Relaxed structures: K3NaS2O8

In K3NaS2O8, one K atom in 9 (20-fold site) was replaced by Rb, Sr or Cs. All runs used one cell of 42 atoms, in which the atoms and the lattice relaxed.

K3NaS2O8 (P-3m1), relaxed in PBEsol (VASP):
{"group": "P-3m1", "cell": {"a": 5.668, "c": 7.293}, "sites": [["K", "1b", 0, 0, 0.5], ["K", "2d", "1/3", "2/3", 0.8248], ["Na", "1a", 0, 0, 0], ["O", "2d", "1/3", "2/3", 0.4702], ["O", "6i", 0.1906, 0.3812, 0.1967], ["S", "2d", "1/3", "2/3", 0.269]]}

Rb substituting for K (20-fold site) in K3NaS2O8 (P-3m1), 1 in 9, relaxed in PBEsol (VASP):
{"group": "R3", "cell": {"a": 9.849, "c": 21.997}, "sites": [["K", "3a", 0, 0, 0.6088], ["K", "3a", 0, 0, 0.9406], ["K", "9b", 0, 0.3338, 0.059], ["K", "9b", 0.0001, 0.6691, 0.1666], ["Na", "9b", 0.0002, 0.6668, 0.3332], ["O", "3a", 0, 0, 0.154], ["O", "3a", 0, 0, 0.4913], ["O", "3a", 0, 0, 0.8228], ["O", "9b", 0.0002, 0.4808, 0.2656], ["O", "9b", 0.0011, 0.3318, 0.1772], ["O", "9b", 0.0011, 0.8582, 0.7322], ["O", "9b", 0.0056, 0.4757, 0.6019], ["O", "9b", 0.1425, 0.1424, 0.4006], ["O", "9b", 0.1426, 0.339, 0.2691], ["O", "9b", 0.1428, 0.1419, 0.0636], ["Rb", "3a", 0, 0, 0.2756], ["S", "3a", 0, 0, 0.0873], ["S", "3a", 0, 0, 0.4246], ["S", "3a", 0, 0, 0.7561], ["S", "9b", 0.0003, 0.3371, 0.2439]]}

Sr substituting for K (20-fold site) in K3NaS2O8 (P-3m1), 1 in 9, relaxed in PBEsol (VASP):
{"group": "R3", "cell": {"a": 9.917, "c": 22.092}, "sites": [["K", "3a", 0, 0, 0.2718], ["K", "3a", 0, 0, 0.6073], ["K", "9b", 0.004, 0.3351, 0.3949], ["K", "9b", 0.018, 0.6822, 0.165], ["Na", "9b", 0.0073, 0.6738, 0.3343], ["O", "3a", 0, 0, 0.1498], ["O", "3a", 0, 0, 0.4892], ["O", "3a", 0, 0, 0.8283], ["O", "9b", 0.0017, 0.8589, 0.7378], ["O", "9b", 0.0019, 0.86, 0.0581], ["O", "9b", 0.0141, 0.3342, 0.1786], ["O", "9b", 0.0192, 0.493, 0.5967], ["O", "9b", 0.1237, 0.3338, 0.2771], ["O", "9b", 0.1439, 0.1393, 0.3987], ["O", "9b", 0.16, 0.3525, 0.5971], ["S", "3a", 0, 0, 0.0833], ["S", "3a", 0, 0, 0.4225], ["S", "3a", 0, 0, 0.761], ["S", "9b", 0.0089, 0.3419, 0.5776], ["Sr", "3a", 0, 0, 0.9391]]}

Cs substituting for K (20-fold site) in K3NaS2O8 (P-3m1), 1 in 9, relaxed in PBEsol (VASP):
{"group": "R3", "cell": {"a": 9.902, "c": 22.206}, "sites": [["Cs", "3a", 0, 0, 0.9414], ["K", "3a", 0, 0, 0.2758], ["K", "3a", 0, 0, 0.6052], ["K", "9b", 0.0012, 0.3318, 0.0608], ["K", "9b", 0.0094, 0.6671, 0.4992], ["Na", "9b", 0.0007, 0.6655, 0.9994], ["O", "3a", 0, 0, 0.1596], ["O", "3a", 0, 0, 0.4883], ["O", "3a", 0, 0, 0.8162], ["O", "9b", 0.0004, 0.4882, 0.9271], ["O", "9b", 0.003, 0.3231, 0.8456], ["O", "9b", 0.0041, 0.8603, 0.3986], ["O", "9b", 0.015, 0.4751, 0.2711], ["O", "9b", 0.1419, 0.3487, 0.9393], ["O", "9b", 0.1423, 0.1416, 0.0699], ["O", "9b", 0.1438, 0.1395, 0.7269], ["S", "3a", 0, 0, 0.0936], ["S", "3a", 0, 0, 0.4222], ["S", "3a", 0, 0, 0.7501], ["S", "9b", 0.0009, 0.3419, 0.9113]]}
